Relaxed structures: WSe2

Biaxial strain was applied to WSe2 in the (0001) plane. Positive strain is tensile. The atoms and the rest of the lattice relaxed, so that the only stress is the imposed one.

WSe2 (P-6m2), unstable to distortion according to a learned potential, relaxed in HSE06+D3 (VASP):
{"group": "P-6m2", "cell": {"a": 3.266, "c": 20.289}, "sites": [["Se", "2g", 0, 0, 0.2418], ["Se", "2g", 0, 0, 0.4058], ["Se", "2h", "1/3", "2/3", 0.082], ["W", "1a", 0, 0, 0], ["W", "2h", "1/3", "2/3", 0.3238]]}

WSe2 (P-6m2), unstable to distortion according to a learned potential, relaxed in rev-vdW-DF2 (VASP):
{"group": "P-6m2", "cell": {"a": 3.301, "c": 20.262}, "sites": [["Se", "2g", 0, 0, 0.24], ["Se", "2g", 0, 0, 0.4065], ["Se", "2h", "1/3", "2/3", 0.0833], ["W", "1a", 0, 0, 0], ["W", "2h", "1/3", "2/3", 0.3233]]}

WSe2 (P-6m2), unstable to distortion according to a learned potential, relaxed in r2SCAN+D3(BJ) (VASP):
{"group": "P-6m2", "cell": {"a": 3.299, "c": 20.198}, "sites": [["Se", "2g", 0, 0, 0.2413], ["Se", "2g", 0, 0, 0.4063], ["Se", "2h", "1/3", "2/3", 0.0825], ["W", "1a", 0, 0, 0], ["W", "2h", "1/3", "2/3", 0.3238]]}

WSe2 (P-6m2), unstable to distortion according to a learned potential, relaxed in LDA (GPAW):
{"group": "P-6m2", "cell": {"a": 3.247, "c": 19.95}, "sites": [["Se", "2g", 0, 0, 0.2374], ["Se", "2g", 0, 0, 0.4043], ["Se", "2h", "1/3", "2/3", 0.0835], ["W", "1a", 0, 0, 0], ["W", "2h", "1/3", "2/3", 0.3209]]}

WSe2 (P-6m2), -3% biaxial strain in the (0001) plane, relaxed in HSE06+D3 (VASP):
{"group": "P-6m2", "cell": {"a": 3.168, "c": 20.502}, "sites": [["Se", "2g", 0, 0, 0.2412], ["Se", "2g", 0, 0, 0.4071], ["Se", "2h", "1/3", "2/3", 0.0829], ["W", "1a", 0, 0, 0], ["W", "2h", "1/3", "2/3", 0.3241]]}

WSe2 (P-6m2), -3% biaxial strain in the (0001) plane, relaxed in rev-vdW-DF2 (VASP):
{"group": "P-6m2", "cell": {"a": 3.202, "c": 20.52}, "sites": [["Se", "2g", 0, 0, 0.2395], ["Se", "2g", 0, 0, 0.4077], ["Se", "2h", "1/3", "2/3", 0.0841], ["W", "1a", 0, 0, 0], ["W", "2h", "1/3", "2/3", 0.3236]]}

WSe2 (P-6m2), -3% biaxial strain in the (0001) plane, relaxed in r2SCAN+D3(BJ) (VASP):
{"group": "P-6m2", "cell": {"a": 3.2, "c": 20.43}, "sites": [["Se", "2g", 0, 0, 0.2409], ["Se", "2g", 0, 0, 0.4076], ["Se", "2h", "1/3", "2/3", 0.0834], ["W", "1a", 0, 0, 0], ["W", "2h", "1/3", "2/3", 0.3243]]}

WSe2 (P-6m2), -3% biaxial strain in the (0001) plane, relaxed in r2SCAN+rVV10 (VASP):
{"group": "P-6m2", "cell": {"a": 3.199, "c": 20.612}, "sites": [["Se", "2g", 0, 0, 0.2415], ["Se", "2g", 0, 0, 0.4067], ["Se", "2h", "1/3", "2/3", 0.0826], ["W", "1a", 0, 0, 0], ["W", "2h", "1/3", "2/3", 0.3241]]}

WSe2 (P-6m2), -1.5% biaxial strain in the (0001) plane, relaxed in HSE06+D3 (VASP):
{"group": "P-6m2", "cell": {"a": 3.217, "c": 20.393}, "sites": [["Se", "2g", 0, 0, 0.2415], ["Se", "2g", 0, 0, 0.4064], ["Se", "2h", "1/3", "2/3", 0.0824], ["W", "1a", 0, 0, 0], ["W", "2h", "1/3", "2/3", 0.324]]}

WSe2 (P-6m2), -1.5% biaxial strain in the (0001) plane, relaxed in rev-vdW-DF2 (VASP):
{"group": "P-6m2", "cell": {"a": 3.252, "c": 20.389}, "sites": [["Se", "2g", 0, 0, 0.2398], ["Se", "2g", 0, 0, 0.4071], ["Se", "2h", "1/3", "2/3", 0.0837], ["W", "1a", 0, 0, 0], ["W", "2h", "1/3", "2/3", 0.3235]]}

WSe2 (P-6m2), -1.5% biaxial strain in the (0001) plane, relaxed in r2SCAN+D3(BJ) (VASP):
{"group": "P-6m2", "cell": {"a": 3.249, "c": 20.312}, "sites": [["Se", "2g", 0, 0, 0.2411], ["Se", "2g", 0, 0, 0.4069], ["Se", "2h", "1/3", "2/3", 0.0829], ["W", "1a", 0, 0, 0], ["W", "2h", "1/3", "2/3", 0.324]]}

WSe2 (P-6m2), -1.5% biaxial strain in the (0001) plane, relaxed in r2SCAN+rVV10 (VASP):
{"group": "P-6m2", "cell": {"a": 3.248, "c": 20.484}, "sites": [["Se", "2g", 0, 0, 0.2416], ["Se", "2g", 0, 0, 0.4059], ["Se", "2h", "1/3", "2/3", 0.0822], ["W", "1a", 0, 0, 0], ["W", "2h", "1/3", "2/3", 0.3238]]}

WSe2 (P-6m2), +1.5% biaxial strain in the (0001) plane, relaxed in HSE06+D3 (VASP):
{"group": "P-6m2", "cell": {"a": 3.315, "c": 20.18}, "sites": [["Se", "2g", 0, 0, 0.2421], ["Se", "2g", 0, 0, 0.4053], ["Se", "2h", "1/3", "2/3", 0.0815], ["W", "1a", 0, 0, 0], ["W", "2h", "1/3", "2/3", 0.3237]]}

WSe2 (P-6m2), +1.5% biaxial strain in the (0001) plane, relaxed in rev-vdW-DF2 (VASP):
{"group": "P-6m2", "cell": {"a": 3.351, "c": 20.143}, "sites": [["Se", "2g", 0, 0, 0.2401], ["Se", "2g", 0, 0, 0.4058], ["Se", "2h", "1/3", "2/3", 0.0829], ["W", "1a", 0, 0, 0], ["W", "2h", "1/3", "2/3", 0.323]]}

WSe2 (P-6m2), +1.5% biaxial strain in the (0001) plane, relaxed in r2SCAN+D3(BJ) (VASP):
{"group": "P-6m2", "cell": {"a": 3.348, "c": 20.09}, "sites": [["Se", "2g", 0, 0, 0.2415], ["Se", "2g", 0, 0, 0.4056], ["Se", "2h", "1/3", "2/3", 0.082], ["W", "1a", 0, 0, 0], ["W", "2h", "1/3", "2/3", 0.3235]]}

WSe2 (P-6m2), +1.5% biaxial strain in the (0001) plane, relaxed in r2SCAN+rVV10 (VASP):
{"group": "P-6m2", "cell": {"a": 3.347, "c": 20.235}, "sites": [["Se", "2g", 0, 0, 0.2419], ["Se", "2g", 0, 0, 0.4047], ["Se", "2h", "1/3", "2/3", 0.0814], ["W", "1a", 0, 0, 0], ["W", "2h", "1/3", "2/3", 0.3233]]}

WSe2 (P-6m2), +3% biaxial strain in the (0001) plane, relaxed in HSE06+D3 (VASP):
{"group": "P-6m2", "cell": {"a": 3.364, "c": 20.083}, "sites": [["Se", "2g", 0, 0, 0.2424], ["Se", "2g", 0, 0, 0.4047], ["Se", "2h", "1/3", "2/3", 0.0811], ["W", "1a", 0, 0, 0], ["W", "2h", "1/3", "2/3", 0.3235]]}

WSe2 (P-6m2), +3% biaxial strain in the (0001) plane, relaxed in rev-vdW-DF2 (VASP):
{"group": "P-6m2", "cell": {"a": 3.4, "c": 20.027}, "sites": [["Se", "2g", 0, 0, 0.2403], ["Se", "2g", 0, 0, 0.4052], ["Se", "2h", "1/3", "2/3", 0.0825], ["W", "1a", 0, 0, 0], ["W", "2h", "1/3", "2/3", 0.3228]]}

WSe2 (P-6m2), +3% biaxial strain in the (0001) plane, relaxed in r2SCAN+D3(BJ) (VASP):
{"group": "P-6m2", "cell": {"a": 3.398, "c": 19.985}, "sites": [["Se", "2g", 0, 0, 0.2416], ["Se", "2g", 0, 0, 0.4049], ["Se", "2h", "1/3", "2/3", 0.0816], ["W", "1a", 0, 0, 0], ["W", "2h", "1/3", "2/3", 0.3233]]}

WSe2 (P-6m2), +3% biaxial strain in the (0001) plane, relaxed in LDA (GPAW):
{"group": "P-6m2", "cell": {"a": 3.344, "c": 19.695}, "sites": [["Se", "2g", 0, 0, 0.2379], ["Se", "2g", 0, 0, 0.4034], ["Se", "2h", "1/3", "2/3", 0.0828], ["W", "1a", 0, 0, 0], ["W", "2h", "1/3", "2/3", 0.3207]]}

WSe2 (P-6m2), +3% biaxial strain in the (0001) plane, relaxed in r2SCAN+rVV10 (VASP):
{"group": "P-6m2", "cell": {"a": 3.396, "c": 20.118}, "sites": [["Se", "2g", 0, 0, 0.2419], ["Se", "2g", 0, 0, 0.404], ["Se", "2h", "1/3", "2/3", 0.081], ["W", "1a", 0, 0, 0], ["W", "2h", "1/3", "2/3", 0.323]]}

WSe2 (P-6m2), +3% biaxial strain in the (0001) plane, other dimensions held, relaxed in HSE06+D3 (VASP):
{"group": "P-6m2", "cell": {"a": 3.364, "c": 20.287}, "sites": [["Se", "2g", 0, 0, 0.2429], ["Se", "2g", 0, 0, 0.4036], ["Se", "2h", "1/3", "2/3", 0.0803], ["W", "1a", 0, 0, 0], ["W", "2h", "1/3", "2/3", 0.3233]]}

WSe2 (P-6m2), +3% biaxial strain in the (0001) plane, other dimensions held, relaxed in rev-vdW-DF2 (VASP):
{"group": "P-6m2", "cell": {"a": 3.4, "c": 20.262}, "sites": [["Se", "2g", 0, 0, 0.2408], ["Se", "2g", 0, 0, 0.404], ["Se", "2h", "1/3", "2/3", 0.0816], ["W", "1a", 0, 0, 0], ["W", "2h", "1/3", "2/3", 0.3224]]}

WSe2 (P-6m2), +3% biaxial strain in the (0001) plane, other dimensions held, relaxed in r2SCAN+D3(BJ) (VASP):
{"group": "P-6m2", "cell": {"a": 3.398, "c": 20.202}, "sites": [["Se", "2g", 0, 0, 0.2422], ["Se", "2g", 0, 0, 0.4038], ["Se", "2h", "1/3", "2/3", 0.0808], ["W", "1a", 0, 0, 0], ["W", "2h", "1/3", "2/3", 0.323]]}

WSe2 (P-6m2), +3% biaxial strain in the (0001) plane, other dimensions held, relaxed in r2SCAN+rVV10 (VASP):
{"group": "P-6m2", "cell": {"a": 3.396, "c": 20.359}, "sites": [["Se", "2g", 0, 0, 0.2424], ["Se", "2g", 0, 0, 0.4027], ["Se", "2h", "1/3", "2/3", 0.0801], ["W", "1a", 0, 0, 0], ["W", "2h", "1/3", "2/3", 0.3226]]}
